Relaxed structures: B8N3P4As

The amount of Zn in B8N3P4As was varied, by putting it in place of one B atom (site 1 of 6) in cells of 32 and 16 atoms. In each cell the atoms and the lattice relaxed.

B8N3P4As (Pmm2), relaxed in PBEsol (our DFT code):
{"group": "Pmm2", "cell": {"a": 3.002, "b": 6.009, "c": 8.43}, "sites": [["As", "1c", 0.5, 0, 0.1127], ["B", "1a", 0, 0, 0.4958], ["B", "1a", 0, 0, 0.9681], ["B", "1b", 0, 0.5, 0.5145], ["B", "1b", 0, 0.5, 0.9951], ["B", "2h", 0.5, 0.2542, 0.7838], ["B", "2h", 0.5, 0.2936, 0.2264], ["N", "1d", 0.5, 0.5, 0.1049], ["N", "2g", 0, 0.2569, 0.8845], ["P", "1c", 0.5, 0, 0.6392], ["P", "1d", 0.5, 0.5, 0.6459], ["P", "2g", 0, 0.2661, 0.3671]]}

B8N3P4As (Pmm2), relaxed in optPBE-vdW (VASP):
{"group": "Pmm2", "cell": {"a": 3.038, "b": 6.073, "c": 8.516}, "sites": [["As", "1c", 0.5, 0, 0.1118], ["B", "1a", 0, 0, 0.4966], ["B", "1a", 0, 0, 0.9686], ["B", "1b", 0, 0.5, 0.514], ["B", "1b", 0, 0.5, 0.9955], ["B", "2h", 0.5, 0.2547, 0.7813], ["B", "2h", 0.5, 0.2921, 0.2283], ["N", "1d", 0.5, 0.5, 0.1074], ["N", "2g", 0, 0.2572, 0.8837], ["P", "1c", 0.5, 0, 0.6391], ["P", "1d", 0.5, 0.5, 0.645], ["P", "2g", 0, 0.2656, 0.3677]]}

B8N3P4As (Pmm2), relaxed in r2SCAN+D4 (our DFT code):
{"group": "Pmm2", "cell": {"a": 3.008, "b": 6.016, "c": 8.428}, "sites": [["As", "1c", 0.5, 0, 0.112], ["B", "1a", 0, 0, 0.4964], ["B", "1a", 0, 0, 0.9693], ["B", "1b", 0, 0.5, 0.514], ["B", "1b", 0, 0.5, 0.9952], ["B", "2h", 0.5, 0.2546, 0.7822], ["B", "2h", 0.5, 0.2917, 0.2274], ["N", "1d", 0.5, 0.5, 0.1062], ["N", "2g", 0, 0.2574, 0.8842], ["P", "1c", 0.5, 0, 0.6392], ["P", "1d", 0.5, 0.5, 0.6451], ["P", "2g", 0, 0.2655, 0.3675]]}

B8N3P4As (Pmm2), relaxed in LDA (CP2K):
{"group": "Pmm2", "cell": {"a": 2.98, "b": 5.965, "c": 8.377}, "sites": [["As", "1c", 0.5, 0, 0.1123], ["B", "1a", 0, 0, 0.4961], ["B", "1a", 0, 0, 0.9684], ["B", "1b", 0, 0.5, 0.5142], ["B", "1b", 0, 0.5, 0.9955], ["B", "2h", 0.5, 0.2541, 0.7833], ["B", "2h", 0.5, 0.2927, 0.2269], ["N", "1d", 0.5, 0.5, 0.1055], ["N", "2g", 0, 0.2564, 0.8843], ["P", "1c", 0.5, 0, 0.6391], ["P", "1d", 0.5, 0.5, 0.6456], ["P", "2g", 0, 0.2658, 0.3672]]}

Zn substituting for B (site 1 of 6) in B8N3P4As (Pmm2), 6.25% Zn, spin-polarized, relaxed in r2SCAN (our DFT code):
32
Lattice="6.0465 0 0 0 -6.1852 0 -3.0233 0 -8.5534" pbc="T T T"
B 0 -3.093 -8.409
N -1.38 -3.093 -7.586
N 1.38 -3.093 -7.586
As -1.404 0 -7.458
As 1.404 0 -7.458
B -1.467 -4.361 -6.575
B 1.467 -4.361 -6.575
B -1.467 -1.825 -6.575
B 1.467 -1.825 -6.575
P 3.023 -4.538 -5.436
P 3.023 -1.647 -5.436
P 0 -4.534 -5.323
P 0 -1.651 -5.323
B 0 0 -4.268
B 3.023 0 -4.322
B 3.023 -3.093 -4.227
B 0 -3.093 -4.095
P 1.566 -3.093 -3.06
P 4.481 -3.093 -3.06
P 1.514 0 -3.073
P 4.533 0 -3.073
B 1.578 -4.576 -1.887
B 4.468 -4.576 -1.887
B 1.578 -1.609 -1.887
B 4.468 -1.609 -1.887
N 0 -4.357 -1.088
N 0 -1.828 -1.088
N 3.023 -4.655 -0.997
N 3.023 -1.531 -0.997
Zn 0 0 -0.484
B 0 -3.093 -0.296
B 3.023 0 -0.312

Zn substituting for B (site 1 of 6) in B8N3P4As (Pmm2), 6.25% Zn, spin-polarized, relaxed in PBEsol (our DFT code):
32
Lattice="5.9808 0 0 0 -6.1601 0 -2.9904 0 -8.5157" pbc="T T T"
B 0 -3.08 -8.452
N -1.42 -3.08 -7.592
N 1.42 -3.08 -7.592
As -1.399 0 -7.413
As 1.399 0 -7.413
B -1.464 -4.33 -6.564
B 1.464 -4.33 -6.564
B -1.464 -1.83 -6.564
B 1.464 -1.83 -6.564
P 2.99 -4.522 -5.405
P 2.99 -1.638 -5.405
P 0 -4.507 -5.32
P 0 -1.653 -5.32
B 0 0 -4.268
B 2.99 0 -4.295
B 2.99 -3.08 -4.205
B 0 -3.08 -4.089
P 1.544 -3.08 -3.045
P 4.437 -3.08 -3.045
P 1.492 0 -3.048
P 4.489 0 -3.048
B 1.525 -4.548 -1.855
B 4.456 -4.548 -1.855
B 1.525 -1.612 -1.855
B 4.456 -1.612 -1.855
N 0 -4.332 -1.075
N 0 -1.829 -1.075
N 2.99 -4.602 -0.977
N 2.99 -1.558 -0.977
Zn 0 0 -0.505
B 2.99 0 -0.305
B 0 -3.08 -0.191

Zn substituting for B (site 1 of 6) in B8N3P4As (Pmm2), 6.25% Zn, spin-polarized, relaxed in r2SCAN+D4 (our DFT code):
32
Lattice="6.0366 0 0 0 -6.1694 0 -3.0183 0 -8.5342" pbc="T T T"
B 0 -3.085 -8.385
N -1.371 -3.085 -7.566
N 1.371 -3.085 -7.566
As -1.398 0 -7.437
As 1.398 0 -7.437
B -1.462 -4.349 -6.558
B 1.462 -4.349 -6.558
B -1.462 -1.82 -6.558
B 1.462 -1.82 -6.558
P 3.018 -4.527 -5.425
P 3.018 -1.643 -5.425
P 0 -4.523 -5.307
P 0 -1.646 -5.307
B 0 0 -4.256
B 3.018 0 -4.317
B 3.018 -3.085 -4.22
B 0 -3.085 -4.083
P 1.565 -3.085 -3.054
P 4.471 -3.085 -3.054
P 1.514 0 -3.069
P 4.523 0 -3.069
B 1.584 -4.566 -1.886
B 4.453 -4.566 -1.886
B 1.584 -1.603 -1.886
B 4.453 -1.603 -1.886
N 0 -4.348 -1.088
N 0 -1.821 -1.088
N 3.018 -4.645 -0.996
N 3.018 -1.524 -0.996
Zn 0 0 -0.473
B 0 -3.085 -0.308
B 3.018 0 -0.312

Zn substituting for B (site 1 of 6) in B8N3P4As (Pmm2), 12.5% Zn, relaxed in r2SCAN (our DFT code):
16
Lattice="2.9831 0 0 0 6.3189 0 0 0 8.6181" pbc="T T T"
N 1.492 3.159 0.955
As 1.492 0 1.216
B 1.492 1.89 2.001
B 1.492 4.429 2.001
P 0 1.691 3.203
P 0 4.628 3.203
B 0 0 4.313
B 0 3.159 4.395
P 1.492 3.159 5.482
P 1.492 0 5.569
B 1.492 1.746 6.744
B 1.492 4.573 6.744
N 0 1.899 7.563
N 0 4.42 7.563
Zn 0 0 8.082
B 0 3.159 8.53

Zn substituting for B (site 1 of 6) in B8N3P4As (Pmm2), 12.5% Zn, relaxed in PBEsol (our DFT code):
16
Lattice="2.9626 0 0 0 6.2999 0 0 0 8.59" pbc="T T T"
N 1.481 3.15 0.938
As 1.481 0 1.226
B 1.481 1.897 1.983
B 1.481 4.403 1.983
P 0 1.686 3.19
P 0 4.614 3.19
B 0 0 4.291
B 0 3.15 4.378
P 1.481 3.15 5.467
P 1.481 0 5.556
B 1.481 1.739 6.734
B 1.481 4.561 6.734
N 0 1.896 7.539
N 0 4.404 7.539
Zn 0 0 8.049
B 0 3.15 8.513

Zn substituting for B (site 1 of 6) in B8N3P4As (Pmm2), 12.5% Zn, relaxed in optPBE-vdW (VASP):
16
Lattice="3.0042 0 0 0 6.3721 0 0 0 8.6896" pbc="T T T"
N 1.502 3.186 0.966
As 1.502 0 1.238
B 1.502 1.914 2.026
B 1.502 4.458 2.026
P 0 1.709 3.231
P 0 4.663 3.231
B 0 0 4.346
B 0 3.186 4.433
P 1.502 3.186 5.526
P 1.502 0 5.61
B 1.502 1.764 6.791
B 1.502 4.608 6.791
N 0 1.921 7.619
N 0 4.451 7.619
Zn 0 0 8.152
B 0 3.186 8.599

Zn substituting for B (site 1 of 6) in B8N3P4As (Pmm2), 12.5% Zn, relaxed in r2SCAN+D4 (our DFT code):
16
Lattice="2.9725 0 0 0 6.3009 0 0 0 8.5909" pbc="T T T"
N 1.486 3.15 0.949
As 1.486 0 1.213
B 1.486 1.884 1.994
B 1.486 4.417 1.994
P 0 1.686 3.193
P 0 4.615 3.193
B 0 0 4.298
B 0 3.15 4.38
P 1.486 3.15 5.465
P 1.486 0 5.552
B 1.486 1.74 6.724
B 1.486 4.561 6.724
N 0 1.894 7.54
N 0 4.407 7.54
Zn 0 0 8.053
B 0 3.15 8.506

Zn substituting for B (site 1 of 6) in B8N3P4As (Pmm2), 12.5% Zn, relaxed in LDA (CP2K):
16
Lattice="2.9436 0 0 0 6.2533 0 0 0 8.5459" pbc="T T T"
N 1.472 3.127 0.936
As 1.472 0 1.221
B 1.472 1.878 1.98
B 1.472 4.376 1.98
P 0 1.674 3.175
P 0 4.58 3.175
B 0 0 4.27
B 0 3.127 4.356
P 1.472 3.127 5.436
P 1.472 0 5.524
B 1.472 1.724 6.692
B 1.472 4.529 6.692
N 0 1.879 7.494
N 0 4.374 7.494
Zn 0 0 8.015
B 0 3.127 8.472
